Relaxed structures: KScCuO3

In KScCuO3, every Sc atom was replaced by Y or Sb. Each began in the structure of KScCuO3, and the atoms and the lattice relaxed within its symmetry.

KYCuO3 (Imm2), held on the lattice of KScCuO3, relaxed in PBEsol:
{"group": "Imm2", "cell": {"a": 3.207, "b": 3.894, "c": 11.625}, "sites": [["Cu", "2b", 0, 0.5, 0.0082], ["K", "2b", 0, 0.5, 0.6447], ["O", "2a", 0, 0, 0.9823], ["O", "2b", 0, 0.5, 0.169], ["O", "2b", 0, 0.5, 0.8485], ["Y", "2b", 0, 0.5, 0.3472]]}
